Trigonal B8P3As2Sb3 from first principles

This crystal was derived from Ga8P3As2Sb3 (P3m1; itself made from GaSb by substitution) by replacing Ga by B.

Method
VASP relaxed the cell in PBE, with PBE PAW potentials (B, P, As, Sb), a 520 eV cutoff, Gaussian smearing of 0.02 eV. A copy was also relaxed with the machine-learned potential PET-MAD-S 1.6.

Computing times, on virtual CPUs of a shared server
Method | k-points | One run
PBE (VASP) | 8×8×1 | 1.8 min on 1 CPU
PET-MAD-S 1.6 | n/a | under 1 s on 1 CPU
One run is the wall time to compute the 16-atom cell from scratch, at fixed geometry with those k-points, plus any analysis of its bands, orbitals and charges, which differs between methods.

The formation energy's elemental references include orthorhombic P.

Properties
Property | PBE | PET-MAD-S 1.6
Formation energy (eV/atom) | 0.120 | 0.043
Volume per atom (Å³) | 14.74 | 14.56
Bulk modulus (GPa) | n/a | 135

It has no band gap in PBE.

Stability
At 0 K, PET-MAD-S 1.6 finds no imaginary vibration in a supercell of 64 atoms. In PBE it is unstable against its elements.

Structure
data_B8P3As2Sb3
_symmetry_space_group_name_H-M 'P3m1'
_symmetry_Int_Tables_number 156
_cell_length_a 3.45
_cell_length_b 3.45
_cell_length_c 22.885
_cell_angle_alpha 90
_cell_angle_beta 90
_cell_angle_gamma 120
loop_
_atom_site_label
_atom_site_fract_x
_atom_site_fract_y
_atom_site_fract_z
P1 0 0 0.0887
P2 0.3333 0.6667 0.463
P3 0.3333 0.6667 0.9736
B1 0.3333 0.6667 0.1157
B2 0 0 0.0014
B3 0.3333 0.6667 0.3775
B4 0 0 0.2382
B5 0.3333 0.6667 0.6287
B6 0 0 0.4897
B7 0.3333 0.6667 0.887
B8 0 0 0.7656
As1 0.3333 0.6667 0.2083
As2 0 0 0.8559
Sb1 0 0 0.3385
Sb2 0.3333 0.6667 0.7273
Sb3 0 0 0.5907